Relaxed structures: Pb5SnS4Se2

Biaxial strain was applied to Pb5SnS4Se2 in the (11-20) plane. Positive strain is tensile. Indices refer to the conventional cell of the ordered crystal (P-3m1). The atoms and the rest of the lattice relaxed, so that the only stress is the imposed one.

Pb5SnS4Se2 (P-3m1), relaxed in r2SCAN+rVV10:
{"group": "P-3m1", "cell": {"a": 4.23, "c": 20.727}, "sites": [["Pb", "1b", 0, 0, 0.5], ["Pb", "2d", "1/3", "2/3", 0.1597], ["Pb", "2d", "1/3", "2/3", 0.6763], ["S", "2c", 0, 0, 0.2418], ["S", "2d", "1/3", "2/3", 0.9228], ["Se", "2d", "1/3", "2/3", 0.4119], ["Sn", "1a", 0, 0, 0]]}

Pb5SnS4Se2 (P-3m1), relaxed in LC-ωPBE:
{"group": "P-3m1", "cell": {"a": 4.23, "c": 20.71}, "sites": [["Pb", "1b", 0, 0, 0.5], ["Pb", "2d", "1/3", "2/3", 0.1604], ["Pb", "2d", "1/3", "2/3", 0.6756], ["S", "2c", 0, 0, 0.2425], ["S", "2d", "1/3", "2/3", 0.9218], ["Se", "2d", "1/3", "2/3", 0.4123], ["Sn", "1a", 0, 0, 0]]}

Pb5SnS4Se2 (P-3m1), -1.2% biaxial strain in the (11-20) plane, relaxed in r2SCAN:
{"group": "C2/m", "cell": {"a": 7.279, "b": 4.293, "c": 20.596, "beta": 90.0}, "sites": [["Pb", "2c", 0, 0, 0.5], ["Pb", "4i", 0.1658, 0.5, 0.8404], ["Pb", "4i", 0.1681, 0.5, 0.3236], ["S", "4i", 0.0007, 0, 0.2417], ["S", "4i", 0.1672, 0.5, 0.0772], ["Se", "4i", 0.1663, 0.5, 0.5881], ["Sn", "2a", 0, 0, 0]]}

Pb5SnS4Se2 (P-3m1), -1.2% biaxial strain in the (11-20) plane, relaxed in PBEsol:
{"group": "C2/m", "cell": {"a": 7.194, "b": 4.249, "c": 20.272, "beta": 90.0}, "sites": [["Pb", "2c", 0, 0, 0.5], ["Pb", "4i", 0.166, 0.5, 0.8407], ["Pb", "4i", 0.1678, 0.5, 0.3231], ["S", "4i", 0.0005, 0, 0.2411], ["S", "4i", 0.167, 0.5, 0.0767], ["Se", "4i", 0.1664, 0.5, 0.5885], ["Sn", "2a", 0, 0, 0]]}

Pb5SnS4Se2 (P-3m1), -1.2% biaxial strain in the (11-20) plane, relaxed in r2SCAN+rVV10:
{"group": "C2/m", "cell": {"a": 7.239, "b": 4.269, "c": 20.479, "beta": 90.0}, "sites": [["Pb", "2c", 0, 0, 0.5], ["Pb", "4i", 0.1659, 0.5, 0.8404], ["Pb", "4i", 0.168, 0.5, 0.3235], ["S", "4i", 0.0007, 0, 0.2416], ["S", "4i", 0.1672, 0.5, 0.077], ["Se", "4i", 0.1663, 0.5, 0.5882], ["Sn", "2a", 0, 0, 0]]}

Pb5SnS4Se2 (P-3m1), -1.2% biaxial strain in the (11-20) plane, relaxed in LC-ωPBE:
{"group": "C2/m", "cell": {"a": 7.238, "b": 4.27, "c": 20.463, "beta": 90.0}, "sites": [["Pb", "2c", 0, 0, 0.5], ["Pb", "4i", 0.1656, 0.5, 0.8398], ["Pb", "4i", 0.1687, 0.5, 0.3243], ["S", "4i", 0.0008, 0, 0.2424], ["S", "4i", 0.1673, 0.5, 0.078], ["Se", "4i", 0.1662, 0.5, 0.5878], ["Sn", "2a", 0, 0, 0]]}

Pb5SnS4Se2 (P-3m1), +1.2% biaxial strain in the (11-20) plane, relaxed in r2SCAN:
{"group": "C2/m", "cell": {"a": 7.456, "b": 4.216, "c": 21.096, "beta": 90.0}, "sites": [["Pb", "2c", 0, 0, 0.5], ["Pb", "4i", 0.1646, 0.5, 0.324], ["Pb", "4i", 0.1679, 0.5, 0.84], ["S", "4i", 0.0008, 0, 0.758], ["S", "4i", 0.166, 0.5, 0.0774], ["Se", "4i", 0.1671, 0.5, 0.588], ["Sn", "2a", 0, 0, 0]]}

Pb5SnS4Se2 (P-3m1), +1.2% biaxial strain in the (11-20) plane, relaxed in PBEsol:
{"group": "C2/m", "cell": {"a": 7.369, "b": 4.16, "c": 20.765, "beta": 90.0}, "sites": [["Pb", "2c", 0, 0, 0.5], ["Pb", "4i", 0.1652, 0.5, 0.3235], ["Pb", "4i", 0.1676, 0.5, 0.8403], ["S", "4i", 0.0006, 0, 0.7584], ["S", "4i", 0.1663, 0.5, 0.0771], ["Se", "4i", 0.167, 0.5, 0.5882], ["Sn", "2a", 0, 0, 0]]}

Pb5SnS4Se2 (P-3m1), +1.2% biaxial strain in the (11-20) plane, relaxed in r2SCAN+rVV10:
{"group": "C2/m", "cell": {"a": 7.415, "b": 4.192, "c": 20.977, "beta": 90.0}, "sites": [["Pb", "2c", 0, 0, 0.5], ["Pb", "4i", 0.1649, 0.5, 0.3239], ["Pb", "4i", 0.1678, 0.5, 0.8401], ["S", "4i", 0.0007, 0, 0.758], ["S", "4i", 0.1661, 0.5, 0.0773], ["Se", "4i", 0.1671, 0.5, 0.588], ["Sn", "2a", 0, 0, 0]]}

Pb5SnS4Se2 (P-3m1), +1.2% biaxial strain in the (11-20) plane, relaxed in LC-ωPBE:
{"group": "C2/m", "cell": {"a": 7.414, "b": 4.191, "c": 20.96, "beta": 90.0}, "sites": [["Pb", "2c", 0, 0, 0.5], ["Pb", "4i", 0.1634, 0.5, 0.3246], ["Pb", "4i", 0.1687, 0.5, 0.8394], ["S", "4i", 0.0008, 0, 0.7573], ["S", "4i", 0.166, 0.5, 0.0783], ["Se", "4i", 0.1672, 0.5, 0.5876], ["Sn", "2a", 0, 0, 0]]}

Pb5SnS4Se2 (P-3m1), +2.4% biaxial strain in the (11-20) plane, relaxed in r2SCAN:
{"group": "C2/m", "cell": {"a": 7.545, "b": 4.18, "c": 21.347, "beta": 90.0}, "sites": [["Pb", "2c", 0, 0, 0.5], ["Pb", "4i", 0.1611, 0.5, 0.3242], ["Pb", "4i", 0.1704, 0.5, 0.8398], ["S", "4i", 0.0016, 0, 0.7578], ["S", "4i", 0.1653, 0.5, 0.0776], ["Se", "4i", 0.1677, 0.5, 0.5879], ["Sn", "2a", 0, 0, 0]]}

Pb5SnS4Se2 (P-3m1), +2.4% biaxial strain in the (11-20) plane, relaxed in PBEsol:
{"group": "C2/m", "cell": {"a": 7.456, "b": 4.122, "c": 21.011, "beta": 90.0}, "sites": [["Pb", "2c", 0, 0, 0.5], ["Pb", "4i", 0.1631, 0.5, 0.3238], ["Pb", "4i", 0.1689, 0.5, 0.8401], ["S", "4i", 0.0014, 0, 0.7582], ["S", "4i", 0.1657, 0.5, 0.0772], ["Se", "4i", 0.1675, 0.5, 0.5881], ["Sn", "2a", 0, 0, 0]]}

Pb5SnS4Se2 (P-3m1), +2.4% biaxial strain in the (11-20) plane, relaxed in r2SCAN+rVV10:
{"group": "C2/m", "cell": {"a": 7.503, "b": 4.155, "c": 21.225, "beta": 90.0}, "sites": [["Pb", "2c", 0, 0, 0.5], ["Pb", "4i", 0.1622, 0.5, 0.3241], ["Pb", "4i", 0.1697, 0.5, 0.8399], ["S", "4i", 0.0015, 0, 0.7579], ["S", "4i", 0.1654, 0.5, 0.0775], ["Se", "4i", 0.1676, 0.5, 0.5879], ["Sn", "2a", 0, 0, 0]]}

Pb5SnS4Se2 (P-3m1), +2.4% biaxial strain in the (11-20) plane, relaxed in LC-ωPBE:
{"group": "C2/m", "cell": {"a": 7.502, "b": 4.154, "c": 21.208, "beta": 90.0}, "sites": [["Pb", "2c", 0, 0, 0.5], ["Pb", "4i", 0.149, 0.5, 0.325], ["Pb", "4i", 0.1849, 0.5, 0.8391], ["S", "4i", 0.0006, 0, 0.7573], ["S", "4i", 0.1661, 0.5, 0.0782], ["Se", "4i", 0.1682, 0.5, 0.5875], ["Sn", "2a", 0, 0, 0]]}

Pb5SnS4Se2 (P-3m1), +2.4% biaxial strain in the (11-20) plane, other dimensions held, relaxed in r2SCAN:
{"group": "C2/m", "cell": {"a": 7.545, "b": 4.254, "c": 21.347, "beta": 90.0}, "sites": [["Pb", "2c", 0, 0, 0.5], ["Pb", "4i", 0.1631, 0.5, 0.3242], ["Pb", "4i", 0.1691, 0.5, 0.8398], ["S", "4i", 0.0009, 0, 0.7577], ["S", "4i", 0.1659, 0.5, 0.0777], ["Se", "4i", 0.1673, 0.5, 0.5878], ["Sn", "2a", 0, 0, 0]]}

Pb5SnS4Se2 (P-3m1), +2.4% biaxial strain in the (11-20) plane, other dimensions held, relaxed in PBEsol:
{"group": "C2/m", "cell": {"a": 7.456, "b": 4.204, "c": 21.011, "beta": 90.0}, "sites": [["Pb", "2c", 0, 0, 0.5], ["Pb", "4i", 0.1645, 0.5, 0.3238], ["Pb", "4i", 0.168, 0.5, 0.8401], ["S", "4i", 0.0009, 0, 0.758], ["S", "4i", 0.166, 0.5, 0.0774], ["Se", "4i", 0.1672, 0.5, 0.588], ["Sn", "2a", 0, 0, 0]]}

Pb5SnS4Se2 (P-3m1), +2.4% biaxial strain in the (11-20) plane, other dimensions held, relaxed in r2SCAN+rVV10:
{"group": "C2/m", "cell": {"a": 7.503, "b": 4.23, "c": 21.225, "beta": 90.0}, "sites": [["Pb", "2c", 0, 0, 0.5], ["Pb", "4i", 0.1638, 0.5, 0.3241], ["Pb", "4i", 0.1687, 0.5, 0.8399], ["S", "4i", 0.0009, 0, 0.7578], ["S", "4i", 0.1659, 0.5, 0.0776], ["Se", "4i", 0.1673, 0.5, 0.5879], ["Sn", "2a", 0, 0, 0]]}

Pb5SnS4Se2 (P-3m1), +2.4% biaxial strain in the (11-20) plane, other dimensions held, relaxed in LC-ωPBE:
{"group": "C2/m", "cell": {"a": 7.502, "b": 4.23, "c": 21.208, "beta": 90.0}, "sites": [["Pb", "2c", 0, 0, 0.5], ["Pb", "4i", 0.1484, 0.5, 0.325], ["Pb", "4i", 0.1877, 0.5, 0.8391], ["S", "4i", 0.0005, 0, 0.2429], ["S", "4i", 0.1669, 0.5, 0.0783], ["Se", "4i", 0.1676, 0.5, 0.5874], ["Sn", "2a", 0, 0, 0]]}
